Relaxed structures: CsKIn2Pb2

In CsKIn2Pb2, every In atom was replaced by Al, Ga or Tl. Each began in the structure of CsKIn2Pb2, and the atoms and the lattice relaxed within its symmetry.

CsKIn2Pb2 (P4mm), relaxed in PBEsol (our DFT code):
{"group": "P4mm", "cell": {"a": 4.926, "c": 9.12}, "sites": [["Cs", "1a", 0, 0, 0.9991], ["In", "2c", 0, 0.5, 0.6495], ["K", "1b", 0.5, 0.5, 0.3382], ["Pb", "1a", 0, 0, 0.4419], ["Pb", "1b", 0.5, 0.5, 0.8534]]}

CsKIn2Pb2 (P4mm), relaxed in AM05 (VASP):
{"group": "P4mm", "cell": {"a": 4.947, "c": 9.349}, "sites": [["Cs", "1a", 0, 0, 0.9961], ["In", "2c", 0, 0.5, 0.6483], ["K", "1b", 0.5, 0.5, 0.3473], ["Pb", "1a", 0, 0, 0.4437], ["Pb", "1b", 0.5, 0.5, 0.8478]]}

CsKIn2Pb2 (P4mm), relaxed in SCAN+rVV10 (VASP):
{"group": "P4mm", "cell": {"a": 4.938, "c": 9.058}, "sites": [["Cs", "1a", 0, 0, 0.0036], ["In", "2c", 0, 0.5, 0.6494], ["K", "1b", 0.5, 0.5, 0.3346], ["Pb", "1a", 0, 0, 0.4423], ["Pb", "1b", 0.5, 0.5, 0.852]]}

CsKIn2Pb2 (P4mm), relaxed in HISS (our DFT code):
{"group": "P4mm", "cell": {"a": 4.957, "c": 9.36}, "sites": [["Cs", "1a", 0, 0, 0.0011], ["In", "2c", 0, 0.5, 0.6486], ["K", "1b", 0.5, 0.5, 0.3405], ["Pb", "1a", 0, 0, 0.4475], ["Pb", "1b", 0.5, 0.5, 0.8451]]}

CsKIn2Pb2 (P4mm), relaxed in LDA (CP2K):
{"group": "P4mm", "cell": {"a": 4.844, "c": 8.917}, "sites": [["Cs", "1a", 0, 0, 0.0035], ["In", "2c", 0, 0.5, 0.6487], ["K", "1b", 0.5, 0.5, 0.3369], ["Pb", "1a", 0, 0, 0.4411], ["Pb", "1b", 0.5, 0.5, 0.8527]]}

CsKAl2Pb2 (P4mm), relaxed in PBEsol (our DFT code):
{"group": "P4mm", "cell": {"a": 4.673, "c": 9.251}, "sites": [["Al", "2c", 0, 0.5, 0.6473], ["Cs", "1a", 0, 0, 0.0052], ["K", "1b", 0.5, 0.5, 0.3413], ["Pb", "1a", 0, 0, 0.4565], ["Pb", "1b", 0.5, 0.5, 0.8338]]}

CsKAl2Pb2 (P4mm), relaxed in AM05 (VASP):
{"group": "P4mm", "cell": {"a": 4.692, "c": 9.557}, "sites": [["Al", "2c", 0, 0.5, 0.6461], ["Cs", "1a", 0, 0, 0.9998], ["K", "1b", 0.5, 0.5, 0.3524], ["Pb", "1a", 0, 0, 0.458], ["Pb", "1b", 0.5, 0.5, 0.8291]]}

CsKAl2Pb2 (P4mm), relaxed in SCAN+rVV10 (VASP):
{"group": "P4mm", "cell": {"a": 4.67, "c": 9.206}, "sites": [["Al", "2c", 0, 0.5, 0.647], ["Cs", "1a", 0, 0, 0.0119], ["K", "1b", 0.5, 0.5, 0.3357], ["Pb", "1a", 0, 0, 0.4594], ["Pb", "1b", 0.5, 0.5, 0.8304]]}

CsKAl2Pb2 (P4mm), relaxed in HSE06 (our DFT code):
{"group": "P4mm", "cell": {"a": 4.706, "c": 9.523}, "sites": [["Al", "2c", 0, 0.5, 0.6462], ["Cs", "1a", 0, 0, 0.0036], ["K", "1b", 0.5, 0.5, 0.348], ["Pb", "1a", 0, 0, 0.4615], ["Pb", "1b", 0.5, 0.5, 0.8261]]}

CsKGa2Pb2 (P4mm), relaxed in PBEsol (our DFT code):
{"group": "P4mm", "cell": {"a": 4.82, "c": 8.773}, "sites": [["Cs", "1a", 0, 0, 0.9927], ["Ga", "2c", 0, 0.5, 0.6486], ["K", "1b", 0.5, 0.5, 0.3473], ["Pb", "1a", 0, 0, 0.459], ["Pb", "1b", 0.5, 0.5, 0.8352]]}

CsKGa2Pb2 (P4mm), relaxed in AM05 (VASP):
{"group": "P4mm", "cell": {"a": 4.846, "c": 9.0}, "sites": [["Cs", "1a", 0, 0, 0.9889], ["Ga", "2c", 0, 0.5, 0.6477], ["K", "1b", 0.5, 0.5, 0.3559], ["Pb", "1a", 0, 0, 0.4614], ["Pb", "1b", 0.5, 0.5, 0.8299]]}

CsKGa2Pb2 (P4mm), relaxed in r2SCAN (VASP):
{"group": "P4mm", "cell": {"a": 4.827, "c": 9.079}, "sites": [["Cs", "1a", 0, 0, 0.9972], ["Ga", "2c", 0, 0.5, 0.6465], ["K", "1b", 0.5, 0.5, 0.3538], ["Pb", "1a", 0, 0, 0.4588], ["Pb", "1b", 0.5, 0.5, 0.8287]]}

CsKGa2Pb2 (P4mm), relaxed in SCAN+rVV10 (VASP):
{"group": "P4mm", "cell": {"a": 4.804, "c": 8.778}, "sites": [["Cs", "1a", 0, 0, 0.9995], ["Ga", "2c", 0, 0.5, 0.6484], ["K", "1b", 0.5, 0.5, 0.3439], ["Pb", "1a", 0, 0, 0.459], ["Pb", "1b", 0.5, 0.5, 0.8323]]}

CsKGa2Pb2 (P4mm), relaxed in HSE06 (our DFT code) (doubtful: it relaxed to a cell whose proportions differ from the given one's by over 8%):
{"group": "P4mm", "cell": {"a": 4.749, "c": 9.537}, "sites": [["Cs", "1a", 0, 0, 0.0011], ["Ga", "2c", 0, 0.5, 0.6455], ["K", "1b", 0.5, 0.5, 0.3546], ["Pb", "1a", 0, 0, 0.4595], ["Pb", "1b", 0.5, 0.5, 0.8252]]}

CsKTl2Pb2 (P4mm), relaxed in PBEsol (our DFT code):
{"group": "P4mm", "cell": {"a": 5.098, "c": 8.842}, "sites": [["Cs", "1a", 0, 0, 0.9906], ["K", "1b", 0.5, 0.5, 0.3409], ["Pb", "1a", 0, 0, 0.44], ["Pb", "1b", 0.5, 0.5, 0.8598], ["Tl", "2c", 0, 0.5, 0.6501]]}

CsKTl2Pb2 (P4mm), relaxed in AM05 (VASP):
{"group": "P4mm", "cell": {"a": 5.134, "c": 9.005}, "sites": [["Cs", "1a", 0, 0, 0.9886], ["K", "1b", 0.5, 0.5, 0.3473], ["Pb", "1a", 0, 0, 0.4427], ["Pb", "1b", 0.5, 0.5, 0.8541], ["Tl", "2c", 0, 0.5, 0.6493]]}

CsKTl2Pb2 (P4mm), relaxed in r2SCAN (VASP):
{"group": "P4mm", "cell": {"a": 5.157, "c": 9.036}, "sites": [["Cs", "1a", 0, 0, 0.9921], ["K", "1b", 0.5, 0.5, 0.3466], ["Pb", "1a", 0, 0, 0.4405], ["Pb", "1b", 0.5, 0.5, 0.8546], ["Tl", "2c", 0, 0.5, 0.6488]]}

CsKTl2Pb2 (P4mm), relaxed in SCAN+rVV10 (VASP):
{"group": "P4mm", "cell": {"a": 5.099, "c": 8.805}, "sites": [["Cs", "1a", 0, 0, 0.9929], ["K", "1b", 0.5, 0.5, 0.3435], ["Pb", "1a", 0, 0, 0.4386], ["Pb", "1b", 0.5, 0.5, 0.8581], ["Tl", "2c", 0, 0.5, 0.6492]]}

CsKTl2Pb2 (P4mm), relaxed in HISS (our DFT code):
{"group": "P4mm", "cell": {"a": 5.057, "c": 9.335}, "sites": [["Cs", "1a", 0, 0, 0.9971], ["K", "1b", 0.5, 0.5, 0.3436], ["Pb", "1a", 0, 0, 0.4435], ["Pb", "1b", 0.5, 0.5, 0.8493], ["Tl", "2c", 0, 0.5, 0.649]]}

CsKTl2Pb2 (P4mm), relaxed in HSE06 (our DFT code):
{"group": "P4mm", "cell": {"a": 5.08, "c": 9.392}, "sites": [["Cs", "1a", 0, 0, 0.997], ["K", "1b", 0.5, 0.5, 0.3462], ["Pb", "1a", 0, 0, 0.4415], ["Pb", "1b", 0.5, 0.5, 0.8497], ["Tl", "2c", 0, 0.5, 0.6485]]}

CsKTl2Pb2 (P4mm), relaxed in LDA (CP2K):
{"group": "P4mm", "cell": {"a": 5.021, "c": 8.636}, "sites": [["Cs", "1a", 0, 0, 0.9928], ["K", "1b", 0.5, 0.5, 0.3395], ["Pb", "1a", 0, 0, 0.4388], ["Pb", "1b", 0.5, 0.5, 0.8609], ["Tl", "2c", 0, 0.5, 0.6498]]}

CsKAl2Pb2 (P4mm), held on the lattice of CsKIn2Pb2, relaxed in PBEsol (our DFT code):
{"group": "P4mm", "cell": {"a": 4.926, "c": 9.12}, "sites": [["Al", "2c", 0, 0.5, 0.6486], ["Cs", "1a", 0, 0, 0.9843], ["K", "1b", 0.5, 0.5, 0.3559], ["Pb", "1a", 0, 0, 0.4679], ["Pb", "1b", 0.5, 0.5, 0.8262]]}

CsKAl2Pb2 (P4mm), held on the lattice of CsKIn2Pb2, relaxed in AM05 (VASP):
{"group": "P4mm", "cell": {"a": 4.947, "c": 9.354}, "sites": [["Al", "2c", 0, 0.5, 0.648], ["Cs", "1a", 0, 0, 0.9775], ["K", "1b", 0.5, 0.5, 0.3656], ["Pb", "1a", 0, 0, 0.4689], ["Pb", "1b", 0.5, 0.5, 0.8235]]}

CsKAl2Pb2 (P4mm), held on the lattice of CsKIn2Pb2, relaxed in r2SCAN (VASP):
{"group": "P4mm", "cell": {"a": 4.981, "c": 9.316}, "sites": [["Al", "2c", 0, 0.5, 0.6469], ["Cs", "1a", 0, 0, 0.9871], ["K", "1b", 0.5, 0.5, 0.3614], ["Pb", "1a", 0, 0, 0.47], ["Pb", "1b", 0.5, 0.5, 0.8193]]}

CsKAl2Pb2 (P4mm), held on the lattice of CsKIn2Pb2, relaxed in SCAN+rVV10 (VASP):
{"group": "P4mm", "cell": {"a": 4.939, "c": 9.06}, "sites": [["Al", "2c", 0, 0.5, 0.6475], ["Cs", "1a", 0, 0, 0.9946], ["K", "1b", 0.5, 0.5, 0.35], ["Pb", "1a", 0, 0, 0.4697], ["Pb", "1b", 0.5, 0.5, 0.8221]]}

CsKAl2Pb2 (P4mm), held on the lattice of CsKIn2Pb2, relaxed in HSE06 (our DFT code):
{"group": "P4mm", "cell": {"a": 4.983, "c": 9.409}, "sites": [["Al", "2c", 0, 0.5, 0.6473], ["Cs", "1a", 0, 0, 0.986], ["K", "1b", 0.5, 0.5, 0.3606], ["Pb", "1a", 0, 0, 0.4684], ["Pb", "1b", 0.5, 0.5, 0.8219]]}
